Trigonal MgCdBe2Se4 from first principles

This crystal was derived from MgCdHg2Te4 (P3m1; itself made from CdTe by substitution) by replacing Hg by Be, then replacing Te by Se.

The geometry is from HSE06 (VASP, 450 eV cutoff) under symmetry constraints. Values from r2SCAN (VASP) and the machine-learned potential SevenNet-l3i5+D3(BJ) follow a separate relaxation.

Computing times, on virtual CPUs of a shared Intel Xeon server
Method | k-points | One run
HSE06 (VASP) | 3×3×1 | not given
r2SCAN (VASP) | 8×8×2 | not given
r2SCAN+D3(BJ) (GPAW) | 8×8×2 | 1.8 min on 2 CPUs
r2SCANh (VASP) | 6×6×2 | not given
SevenNet-l3i5+D3(BJ) | n/a | under 1 s on 1 CPU
One run is the wall time to compute the 8-atom cell from scratch, at fixed geometry with those k-points, plus any analysis of its bands, orbitals and charges, which differs between methods. Semilocal runs correct the energies, forces and stresses of HSE06 (VASP) and r2SCANh (VASP) for a coarse k-mesh, and a single run's time leaves them out.

The HSE06 k-mesh is coarse, which can put its gap about 0.1 eV off.

The crystal is trigonal (P3m1). Its primitive cell in JSON:
{"lattice_angstrom": [[3.9147, 0.0, 0.0], [-1.9573, 3.3902, 0.0], [0.0, 0.0, 13.2797]], "species": ["Mg", "Cd", "Se", "Se", "Se", "Se", "Be", "Be"], "fractional": [[0.6667, 0.3333, 0.7346], [0.3333, 0.6667, 0.0208], [0.3333, 0.6667, 0.2181], [0.6667, 0.3333, 0.4371], [0.3333, 0.6667, 0.655], [0.6667, 0.3333, 0.9257], [0.6667, 0.3333, 0.2697], [0.3333, 0.6667, 0.4889]]}

Property | HSE06 | r2SCAN | SevenNet-l3i5+D3(BJ)
Band gap (eV) | 2.57 | 2.09 | n/a
Formation energy (eV/atom) | −0.896 | −0.913 | −0.729
Volume per atom (Å³) | 22.03 | 22.13 | 21.66
Bulk modulus (GPa) | 61 | 60 | 58
Harmonic-mean electron mass (m_e) | n/a | 0.215 | n/a

In HSE06 the gap is direct; the valence edge is mainly Se p; the conduction edge is mainly Se s and Cd s. Local-orbital PBEsol in the program GPAW disagrees on the band gap, giving 1.39 eV.

At 0 K, PBEsol in the program VASP finds no imaginary vibration at the zone centre.